Relaxed structures: MnReS4

In MnReS4, every Mn atom was replaced by Mg, Cr or Fe. Each began in the structure of MnReS4, and the atoms and the lattice relaxed within its symmetry.

MgReS4 (P2/m), held on the lattice of MnReS4, relaxed in PBEsol (VASP):
{"group": "P2/m", "cell": {"a": 4.835, "b": 3.178, "c": 5.651, "beta": 90.45}, "sites": [["Mg", "1a", 0, 0, 0], ["Re", "1h", 0.5, 0.5, 0.5], ["S", "2m", 0.178, 0, 0.6131], ["S", "2n", 0.3392, 0.5, 0.1216]]}
